Relaxed structures: SiGe3C4

The amount of Sb in SiGe3C4 was varied, by putting it in place of one Si atom in cells of 48 and 32 atoms. In each cell the atoms and the lattice relaxed.

SiGe3C4 (Cm), relaxed in PBEsol (GPAW):
{"group": "Cm", "cell": {"a": 11.872, "b": 3.193, "c": 5.53, "beta": 117.74}, "sites": [["C", "2a", 0.188, 0, 0.8455], ["C", "2a", 0.1919, 0.5, 0.3677], ["C", "2a", 0.4319, 0, 0.7663], ["C", "2a", 0.4379, 0.5, 0.2703], ["Ge", "2a", 0.0015, 0.5, 0.1682], ["Ge", "2a", 0.2504, 0.5, 0.0824], ["Ge", "2a", 0.4985, 0.5, 0.6653], ["Si", "2a", 0.25, 0, 0.5845]]}

Sb substituting for Si in SiGe3C4 (Cm), 16.7% Sb, relaxed in r2SCAN (VASP):
48
Lattice="4.8387 2.7738 5.2655 -4.8387 2.7738 5.2655 4.8387 -8.3122 5.2605" pbc="T T T"
C 1.409 0.879 1.951
C -1.613 0.994 2.036
Ge 1.586 -0.976 2.643
C 3.226 -3.687 4.547
C -3.233 1.841 4.541
C 0.007 1.841 4.541
C 1.619 -0.927 4.612
C 3.226 1.863 4.733
Ge -1.613 0.931 5.248
Ge -0.002 -1.833 5.272
Ge 3.226 -1.844 5.282
Ge 1.589 0.91 5.291
Ge 4.863 0.91 5.291
C 1.608 -4.666 7.248
C 4.843 -4.666 7.248
C -1.613 0.893 7.247
C 0.204 3.653 7.216
C 0.007 -1.762 7.277
C 3.226 -1.8 7.293
C 6.444 -1.762 7.277
C 1.624 0.854 7.267
C 4.828 0.854 7.267
Si 4.795 -6.46 7.894
Ge 0.018 -3.654 7.888
Ge 3.226 -3.707 7.905
Ge 6.434 -3.654 7.888
Si -1.613 -0.9 7.895
Si 1.62 -0.917 7.898
Si 4.832 -0.917 7.898
Ge 0.027 1.798 7.909
Ge 3.226 1.846 7.9
C 1.606 -0.911 9.808
C 4.845 -0.911 9.808
C -0.013 -3.688 9.853
C 3.226 -3.709 9.907
C 6.465 -3.688 9.853
C -0.006 1.847 9.878
C 3.226 1.851 9.875
Ge 1.571 -4.629 10.495
Ge 4.881 -4.629 10.495
Ge -0.001 -1.838 10.511
Ge 3.226 -1.82 10.469
Ge 6.453 -1.838 10.511
Ge 1.615 0.94 10.538
Ge 8.065 -4.57 10.577
C 3.226 -1.733 12.449
Sb 3.226 -3.728 13.144
Si 6.495 -3.686 13.159

Sb substituting for Si in SiGe3C4 (Cm), 16.7% Sb, relaxed in PBEsol (GPAW):
48
Lattice="4.8479 2.7788 5.2716 -4.8479 2.7788 5.2716 4.8479 -8.3274 5.2669" pbc="T T T"
C 1.431 0.887 1.961
C -1.616 0.993 2.038
Ge 1.592 -0.98 2.647
C -3.238 1.844 4.546
C 0.006 1.844 4.546
C 3.232 -3.694 4.552
C 1.622 -0.93 4.619
C 3.232 1.865 4.724
Ge 1.618 -4.619 5.252
Ge -0.002 -1.838 5.279
Ge 3.232 -1.849 5.291
Ge -1.616 0.932 5.253
Ge 1.591 0.912 5.294
C 0.185 3.665 7.232
C 1.611 -4.674 7.257
C 4.852 -4.674 7.257
C 0.007 -1.765 7.286
C 3.232 -1.804 7.303
C 6.457 -1.765 7.286
C -1.616 0.892 7.254
C 1.628 0.858 7.274
C 4.836 0.858 7.274
Si 4.807 -6.471 7.904
Ge 0.02 -3.661 7.897
Ge 3.232 -3.715 7.915
Ge 6.444 -3.661 7.897
Si -1.616 -0.904 7.903
Si 1.623 -0.92 7.906
Si 4.841 -0.92 7.906
Ge 0.024 1.799 7.918
Ge 3.232 1.849 7.908
C 1.608 -0.912 9.819
C 4.856 -0.912 9.819
C -0.013 -3.695 9.867
C 3.232 -3.716 9.917
C 6.476 -3.695 9.867
C -0.006 1.848 9.891
C 3.232 1.853 9.886
Ge 1.578 -4.637 10.509
Ge 4.886 -4.637 10.509
Ge -0.002 -1.84 10.523
Ge 3.232 -1.823 10.479
Ge 8.08 -4.579 10.588
Ge 1.618 0.941 10.551
Ge 0.025 3.691 10.566
C 3.232 -1.743 12.466
Sb 3.232 -3.727 13.159
Si 6.505 -3.692 13.176

Sb substituting for Si in SiGe3C4 (Cm), 25% Sb, relaxed in r2SCAN (VASP):
32
Lattice="3.2294 -5.5792 -0.0023 -3.2294 -5.5792 -0.0023 -3.2294 -0.0044 -10.5687" pbc="T T T"
Ge -4.844 -4.649 -10.558
Ge -3.258 -7.456 -10.543
Ge -1.615 -4.614 -10.515
Ge -3.201 -1.877 -10.54
C -3.241 -7.496 -8.558
C -3.217 -1.917 -8.555
C -4.844 -4.596 -8.541
C -1.615 -4.581 -8.527
Si -3.233 -9.292 -7.927
Ge -4.844 -6.518 -7.904
Ge -1.615 -6.512 -7.949
Si -3.226 -3.713 -7.925
C -1.615 -6.505 -5.979
C -3.227 -3.723 -6.02
C -0.002 -3.723 -6.02
C -1.615 -0.942 -5.909
Ge -1.615 -10.211 -5.343
Ge -3.198 -7.453 -5.324
Ge -0.031 -7.453 -5.324
Ge -1.615 -4.653 -5.318
C 1.615 -4.57 -3.355
C -3.077 -7.465 -3.331
C -0.152 -7.465 -3.331
C -1.615 -4.702 -3.305
Ge 0.002 -9.313 -2.641
Si -1.615 -6.498 -2.647
Sb 1.615 -6.535 -2.639
Ge -0.002 -3.734 -2.639
C 0.001 -9.3 -0.663
C -1.615 -6.501 -0.726
C -0.001 -3.721 -0.661
C 1.615 -6.498 -0.528

Sb substituting for Si in SiGe3C4 (Cm), 25% Sb, relaxed in PBEsol (GPAW):
32
Lattice="3.2352 -5.5903 -0.0019 -3.2352 -5.5903 -0.0019 -3.2352 -0.0037 -10.5715" pbc="T T T"
Ge -4.853 -4.659 -10.558
Ge -3.264 -7.47 -10.548
Ge -1.618 -4.623 -10.521
Ge -3.206 -1.88 -10.546
C -3.247 -7.511 -8.56
C -3.224 -1.921 -8.558
C -4.853 -4.606 -8.54
C -1.618 -4.591 -8.529
Ge -1.618 -6.525 -7.953
Si -3.238 -9.311 -7.931
Ge -4.853 -6.53 -7.907
Si -3.232 -3.721 -7.929
C -1.618 -6.518 -5.978
C -3.231 -3.73 -6.02
C -0.004 -3.73 -6.02
C -1.618 -0.943 -5.909
Ge -1.618 -10.231 -5.346
Ge -3.206 -7.467 -5.324
Ge -0.029 -7.467 -5.324
Ge -1.618 -4.662 -5.318
C 1.618 -4.585 -3.354
C -3.092 -7.474 -3.324
C -0.143 -7.474 -3.324
C -1.618 -4.711 -3.305
Ge 0.005 -9.332 -2.641
Si -1.618 -6.508 -2.643
Sb 1.618 -6.542 -2.642
Ge -0.005 -3.742 -2.639
C 0.002 -9.32 -0.662
C -1.618 -6.514 -0.724
C -0.002 -3.73 -0.66
C 1.618 -6.513 -0.542
